Relaxed structures: RbSO2H

In RbSO2H, one O atom in 16 (site 2 of 3) was replaced by N, F or Se. All runs used one cell of 40 atoms, in which the atoms and the lattice relaxed.

RbSO2H (C2/m), relaxed in r2SCAN:
{"group": "C2/m", "cell": {"a": 10.309, "b": 5.942, "c": 11.879, "beta": 115.03}, "sites": [["H", "4i", 0.0551, 0, 0.9131], ["H", "4i", 0.1114, 0, 0.1337], ["O", "4i", 0.0336, 0, 0.1611], ["O", "4i", 0.0669, 0.5, 0.3566], ["O", "8j", 0.1377, 0.2954, 0.6433], ["Rb", "4i", 0.1312, 0, 0.4279], ["Rb", "4i", 0.171, 0.5, 0.1696], ["S", "4i", 0.0897, 0.5, 0.6853], ["S", "4i", 0.1826, 0.5, 0.8758]]}

RbSO2H (C2/m), relaxed in PBEsol:
{"group": "C2/m", "cell": {"a": 10.28, "b": 5.906, "c": 11.857, "beta": 115.63}, "sites": [["H", "4i", 0.0602, 0, 0.9198], ["H", "4i", 0.1102, 0, 0.1302], ["O", "4i", 0.0299, 0, 0.1568], ["O", "4i", 0.065, 0.5, 0.3548], ["O", "8j", 0.1409, 0.2931, 0.6446], ["Rb", "4i", 0.1274, 0, 0.4224], ["Rb", "4i", 0.1662, 0.5, 0.1686], ["S", "4i", 0.0933, 0.5, 0.6872], ["S", "4i", 0.189, 0.5, 0.8794]]}

RbSO2H (C2/m), relaxed in HSE06:
{"group": "C2/m", "cell": {"a": 10.485, "b": 5.993, "c": 12.131, "beta": 114.03}, "sites": [["H", "4i", 0.0435, 0, 0.9058], ["H", "4i", 0.1189, 0, 0.1372], ["O", "4i", 0.043, 0, 0.1647], ["O", "4i", 0.0639, 0.5, 0.3542], ["O", "8j", 0.1359, 0.2979, 0.6449], ["Rb", "4i", 0.1295, 0, 0.4242], ["Rb", "4i", 0.1754, 0.5, 0.1757], ["S", "4i", 0.0885, 0.5, 0.6859], ["S", "4i", 0.1766, 0.5, 0.8702]]}

N substituting for O (site 2 of 3) in RbSO2H (C2/m), 1 in 16, spin-polarized, relaxed in r2SCAN:
40
Lattice="0 -5.9485 0 -5.1763 2.9742 0.5684 -2.5874 0 -21.3527" pbc="T T T"
H -3.447 0 -20.304
S -4.938 -2.974 -19.765
O -2.808 0 -19.583
H -7.088 -2.974 -19.421
Rb -6.629 0 -19.053
S -4.701 -2.974 -17.723
O -3.257 -2.974 -17.442
O -5.351 -1.76 -17.193
O -5.351 1.76 -17.193
Rb -2.853 0 -16.691
Rb -6.101 0 -14.742
O -3.523 -4.179 -14.336
O -3.523 -1.77 -14.336
N -5.754 -2.974 -14.021
S -4.226 -2.974 -13.833
Rb -2.462 0 -12.416
H -1.955 -2.974 -11.971
S -4.173 -2.974 -11.779
O -6.224 0 -11.765
H -5.618 0 -11.015
H -2.211 -2.974 -9.579
S -3.697 0 -9.09
O -1.565 -2.974 -8.864
H -5.849 0 -8.713
Rb -5.409 -2.974 -8.394
S -3.475 0 -7.046
O -2.031 0 -6.755
O -4.128 -1.216 -6.525
O -4.128 1.216 -6.525
Rb -1.625 -2.974 -5.989
Rb -4.898 -2.974 -4.087
O -2.403 -4.733 -3.615
O -2.403 -1.215 -3.615
O -4.499 0 -3.385
S -3.054 0 -3.087
Rb -1.127 -2.974 -1.721
H -0.68 0 -1.376
O -4.956 -2.974 -1.208
S -2.834 0 -1.053
H -4.324 -2.974 -0.48

N substituting for O (site 2 of 3) in RbSO2H (C2/m), 1 in 16, spin-polarized, relaxed in PBEsol:
40
Lattice="0 -5.9139 0 -5.1533 2.957 0.6118 -2.3825 0 -21.2226" pbc="T T T"
H -3.284 0 -20.231
S -4.794 -2.957 -19.663
O -2.643 0 -19.494
H -6.881 -2.957 -19.291
Rb -6.46 0 -18.904
S -4.536 -2.957 -17.619
O -3.08 -2.957 -17.356
O -5.182 -1.736 -17.08
O -5.182 1.736 -17.08
Rb -2.671 0 -16.623
Rb -5.895 0 -14.554
O -3.324 -4.167 -14.245
O -3.324 -1.747 -14.245
N -5.563 -2.957 -13.871
S -4.035 -2.957 -13.742
Rb -2.27 0 -12.352
H -1.817 -2.957 -11.862
S -3.971 -2.957 -11.673
O -6.038 0 -11.592
H -5.448 0 -10.809
H -2.193 -2.957 -9.572
S -3.692 0 -9.044
O -1.545 -2.957 -8.841
H -5.788 0 -8.646
Rb -5.388 -2.957 -8.304
S -3.456 0 -6.996
O -2.001 0 -6.722
O -4.106 -1.223 -6.467
O -4.106 1.223 -6.467
Rb -1.601 -2.957 -5.99
Rb -4.821 -2.957 -3.948
O -2.329 -4.692 -3.568
O -2.329 -1.222 -3.568
O -4.434 0 -3.31
S -2.977 0 -3.028
Rb -1.051 -2.957 -1.694
H -0.643 0 -1.319
O -4.875 -2.957 -1.1
S -2.739 0 -0.994
H -4.246 -2.957 -0.351

N substituting for O (site 2 of 3) in RbSO2H (C2/m), 1 in 16, spin-polarized, relaxed in HSE06:
40
Lattice="0 -5.9844 0 -5.2815 2.9922 0.5133 -2.94 0 -22.0163" pbc="T T T"
H -3.699 0 -20.857
S -5.276 -2.992 -20.361
O -3.048 0 -20.153
H -7.44 -2.992 -20.053
Rb -7.012 0 -19.643
S -5.044 -2.992 -18.329
O -3.606 -2.992 -18.041
O -5.692 -1.782 -17.803
O -5.692 1.782 -17.803
Rb -3.152 0 -17.253
Rb -6.437 0 -15.228
O -3.819 -4.192 -14.815
O -3.819 -1.792 -14.815
N -6.044 -2.992 -14.521
S -4.517 -2.992 -14.314
Rb -2.712 0 -12.915
H -2.243 -2.992 -12.383
S -4.482 -2.992 -12.278
O -6.621 0 -12.231
H -6.008 0 -11.492
H -2.276 -2.992 -9.788
S -3.853 0 -9.336
O -1.62 -2.992 -9.089
H -6.016 0 -8.996
Rb -5.605 -2.992 -8.615
S -3.634 0 -7.3
O -2.198 0 -7.002
O -4.284 -1.211 -6.782
O -4.284 1.211 -6.782
Rb -1.751 -2.992 -6.206
Rb -5.042 -2.992 -4.221
O -2.522 -4.773 -3.736
O -2.522 -1.211 -3.736
O -4.61 0 -3.519
S -3.173 0 -3.213
Rb -1.201 -2.992 -1.846
H -0.794 0 -1.453
O -5.18 -2.992 -1.339
S -2.962 0 -1.187
H -4.54 -2.992 -0.623

F substituting for O (site 2 of 3) in RbSO2H (C2/m), 1 in 16, spin-polarized, relaxed in r2SCAN:
40
Lattice="0 -5.8787 0 -5.2118 2.9393 0.5044 -2.9141 0 -21.688" pbc="T T T"
H -3.823 0 -20.716
S -5.333 -2.939 -20.128
O -3.187 0 -19.992
H -7.497 -2.939 -19.883
Rb -7.097 0 -19.466
S -5.159 -2.939 -18.083
O -3.721 -2.939 -17.754
O -5.819 -1.722 -17.575
O -5.819 1.722 -17.575
Rb -3.339 0 -17.11
Rb -6.595 0 -15.179
F -6.711 -2.939 -14.648
O -4.114 -4.168 -14.418
O -4.114 -1.711 -14.418
S -4.627 -2.939 -13.784
Rb -2.564 0 -12.687
H -2.053 -2.939 -12.24
O -6.418 0 -12.232
S -4.186 -2.939 -11.738
H -5.718 0 -11.569
H -2.114 -2.939 -9.642
S -3.62 0 -9.154
O -1.453 -2.939 -8.941
H -5.777 0 -8.865
Rb -5.39 -2.939 -8.471
S -3.428 0 -7.11
O -1.989 0 -6.791
O -4.087 -1.215 -6.595
O -4.087 1.215 -6.595
Rb -1.578 -2.939 -6.058
Rb -4.883 -2.939 -4.191
O -2.376 -4.663 -3.657
O -2.376 -1.215 -3.657
O -4.475 0 -3.451
S -3.034 0 -3.139
Rb -1.094 -2.939 -1.761
H -0.677 0 -1.405
O -4.993 -2.939 -1.308
S -2.839 0 -1.097
H -4.35 -2.939 -0.59

F substituting for O (site 2 of 3) in RbSO2H (C2/m), 1 in 16, spin-polarized, relaxed in PBEsol:
40
Lattice="0 -5.8608 0 -5.1784 2.9304 0.5632 -2.6338 0 -21.5111" pbc="T T T"
H -3.543 0 -20.62
S -5.067 -2.93 -19.962
O -2.913 0 -19.871
H -7.167 -2.93 -19.694
Rb -6.802 0 -19.259
S -4.871 -2.93 -17.917
O -3.419 -2.93 -17.607
O -5.526 -1.707 -17.395
O -5.526 1.707 -17.395
Rb -3.049 0 -17.02
Rb -6.304 0 -14.933
F -6.434 -2.93 -14.439
O -3.872 -4.164 -14.241
O -3.872 -1.697 -14.241
S -4.396 -2.93 -13.603
Rb -2.352 0 -12.541
H -1.882 -2.93 -12.088
O -6.183 0 -12.003
S -3.932 -2.93 -11.544
H -5.499 0 -11.306
H -2.124 -2.93 -9.653
S -3.639 0 -9.093
O -1.465 -2.93 -8.93
H -5.734 0 -8.787
Rb -5.381 -2.93 -8.375
S -3.425 0 -7.049
O -1.973 0 -6.751
O -4.08 -1.222 -6.52
O -4.08 1.222 -6.52
Rb -1.57 -2.93 -6.078
Rb -4.797 -2.93 -4.063
O -2.287 -4.639 -3.604
O -2.287 -1.222 -3.604
O -4.393 0 -3.361
S -2.94 0 -3.073
Rb -1.005 -2.93 -1.745
H -0.619 0 -1.367
O -4.88 -2.93 -1.208
S -2.715 0 -1.029
H -4.24 -2.93 -0.469

Se substituting for O (site 2 of 3) in RbSO2H (C2/m), 1 in 16, relaxed in PBEsol:
40
Lattice="0 -6.1128 0 -5.1543 3.0564 0.6717 -2.2228 0 -21.9752" pbc="T T T"
H -3.097 0 -21.332
O -2.495 0 -20.559
S -4.61 -3.056 -20.519
H -6.712 -3.056 -20.242
Rb -6.292 0 -19.746
S -4.392 -3.056 -18.477
O -2.936 -3.056 -18.187
O -5.043 -1.832 -17.948
O -5.043 1.832 -17.948
Rb -2.623 0 -17.78
Rb -5.855 0 -15.164
O -3.383 -4.286 -14.443
O -3.383 -1.827 -14.443
Se -6.095 -3.056 -14.179
S -3.978 -3.056 -13.867
H -1.519 -3.056 -12.27
Rb -2.799 0 -12.287
S -3.677 -3.056 -11.837
O -5.688 0 -11.74
H -5.317 0 -10.834
H -2.046 -3.056 -9.845
S -3.598 0 -9.094
O -1.48 -3.056 -9.047
H -5.691 0 -8.713
Rb -5.236 -3.056 -8.411
S -3.341 0 -7.063
O -1.88 0 -6.805
O -3.988 -1.225 -6.528
O -3.988 1.225 -6.528
Rb -1.5 -3.056 -6.198
Rb -4.766 -3.056 -4.056
O -2.277 -4.889 -3.66
O -2.277 -1.224 -3.66
O -4.383 0 -3.384
S -2.923 0 -3.121
Rb -1.028 -3.056 -1.86
H -0.564 0 -1.512
O -4.796 -3.056 -1.229
S -2.666 0 -1.08
H -4.177 -3.056 -0.472

Se substituting for O (site 2 of 3) in RbSO2H (C2/m), 1 in 16, relaxed in r2SCAN (second run):
40
Lattice="0 -6.1428 0 -5.1847 3.0714 0.6245 -2.44 0 -21.9936" pbc="T T T"
H -3.295 0 -21.293
S -4.799 -3.071 -20.506
O -2.694 0 -20.536
H -6.96 -3.071 -20.266
Rb -6.507 0 -19.776
S -4.605 -3.071 -18.462
O -3.162 -3.071 -18.151
O -5.261 -1.853 -17.947
O -5.261 1.853 -17.947
Rb -2.844 0 -17.726
Rb -6.009 0 -15.267
O -3.504 -4.294 -14.468
O -3.504 -1.849 -14.468
Se -6.21 -3.071 -14.283
S -4.11 -3.071 -13.911
H -1.643 -3.071 -12.367
Rb -2.866 0 -12.319
S -3.854 -3.071 -11.876
O -5.864 0 -11.917
H -5.467 0 -11.037
H -2.113 -3.071 -9.814
S -3.651 0 -9.108
O -1.541 -3.071 -9.035
H -5.803 0 -8.753
Rb -5.313 -3.071 -8.454
S -3.413 0 -7.079
O -1.964 0 -6.804
O -4.064 -1.217 -6.552
O -4.064 1.217 -6.552
Rb -1.566 -3.071 -6.148
Rb -4.85 -3.071 -4.164
O -2.35 -4.925 -3.691
O -2.35 -1.217 -3.691
O -4.446 0 -3.443
S -2.998 0 -3.164
Rb -1.098 -3.071 -1.864
H -0.596 0 -1.545
O -4.877 -3.071 -1.307
S -2.759 0 -1.126
H -4.261 -3.071 -0.564
